Relaxed structures: LiSiNO

One point defect at a time was put into LiSiNO: N vacancy; Li-on-Si antisite; O interstitial. The perfect cell has 32 atoms. Its lattice was held, and the atoms relaxed.

A neutral N vacancy in LiSiNO (Pca21), 32-atom cell, spin-polarized, relaxed in PBE:
31
Lattice="-5.2349 0 -4.7892 5.2349 0 -4.7892 0 -6.4106 -4.7892" pbc="T T T"
Li -0.546 -3.891 -11.967
N 0.64 -5.95 -11.284
Li 3.027 -3.958 -9.695
Li 0.525 -2.452 -9.561
Si 0.485 -5.664 -9.541
Li -2.026 -3.808 -9.529
O -0.162 -4.224 -9.202
N 2.084 -5.817 -8.821
N -0.583 -0.527 -8.829
Si -3.046 -5.784 -7.403
Li -3.16 -2.528 -7.265
Li -0.512 -3.991 -7.248
O -2.43 -4.298 -7.123
Li 2.086 -2.494 -7.149
Si -0.443 -0.791 -7.09
Si 2.207 -5.619 -7.05
O 0.145 -2.259 -6.762
O 2.816 -4.184 -6.631
N 3.227 -0.549 -6.47
N 0.593 -5.842 -6.389
N -2.034 -0.504 -6.363
Li 0.481 -2.462 -4.82
Si 3.042 -0.728 -4.732
Si 0.358 -5.533 -4.633
Si -2.147 -0.787 -4.598
O -0.395 -4.119 -4.382
O 2.38 -2.152 -4.358
O -2.829 -2.231 -4.321
N -0.474 -0.58 -4.042
Si -0.37 -0.767 -2.277
O 0.252 -2.21 -1.905

A neutral Li-on-Si antisite in LiSiNO (Pca21), 32-atom cell, spin-polarized, relaxed in PBE:
32
Lattice="-5.2349 0 -4.7892 5.2349 0 -4.7892 0 -6.4106 -4.7892" pbc="T T T"
Li -0.509 -3.923 -11.977
N 0.423 -5.888 -11.222
Li -2.118 -3.974 -9.574
Li 0.52 -2.494 -9.607
Si 0.4 -5.677 -9.493
Li 3.145 -3.944 -9.514
O -0.205 -4.218 -9.153
N -3.168 -5.793 -9.142
N 2.02 -5.9 -8.859
N -0.577 -0.545 -8.862
Li -3.083 -5.448 -7.183
Li -0.436 -3.915 -7.2
Li -3.137 -2.542 -7.226
Li 2.125 -2.436 -7.184
Si 2.178 -5.649 -7.121
Si -0.434 -0.807 -7.139
O 2.818 -4.207 -6.787
O 0.259 -2.2 -6.742
O -2.167 -4.059 -6.597
N 0.536 -5.865 -6.486
N -2.057 -0.577 -6.495
N 3.197 -0.619 -6.444
Li 0.512 -2.486 -4.793
Si 0.393 -5.625 -4.729
Si -2.215 -0.776 -4.726
Si 3.032 -0.779 -4.738
O -0.198 -4.194 -4.297
O -2.853 -2.2 -4.329
O 2.418 -2.227 -4.343
N -0.596 -0.578 -4.06
Si -0.459 -0.803 -2.323
O 0.237 -2.221 -1.961

A neutral O interstitial in LiSiNO (Pca21), 32-atom cell, relaxed in PBE:
33
Lattice="-5.2349 0 -4.7892 5.2349 0 -4.7892 0 -6.4106 -4.7892" pbc="T T T"
Si 2.206 -5.724 -11.763
N 0.568 -5.897 -11.2
Li -1.868 -3.688 -9.824
Li 0.539 -2.499 -9.562
Si 0.414 -5.682 -9.462
Li 3.025 -4.032 -9.477
O -3.208 -4.847 -9.447
O -0.184 -4.231 -9.094
N 2.03 -5.901 -8.83
N -0.566 -0.516 -8.837
N -3.205 -6.126 -8.709
Li 4.721 -3.945 -7.286
Li -0.567 -3.948 -7.18
Li -3.15 -2.587 -7.206
Li 2.063 -2.494 -7.232
Si 2.195 -5.616 -7.084
Si -0.423 -0.771 -7.111
O 2.864 -4.154 -6.932
O -2.421 -4.273 -6.699
O 0.187 -2.222 -6.74
N 0.556 -5.903 -6.474
N 3.201 -0.628 -6.408
N -2.034 -0.521 -6.423
Si 0.407 -5.561 -4.752
Li 0.548 -2.56 -4.804
Si -2.131 -0.905 -4.729
Si 3.054 -0.78 -4.658
O -0.386 -4.208 -4.37
O -2.832 -2.289 -4.353
O 2.438 -2.213 -4.283
N -0.554 -0.621 -4.041
Si -0.413 -0.829 -2.294
O 0.205 -2.269 -1.905
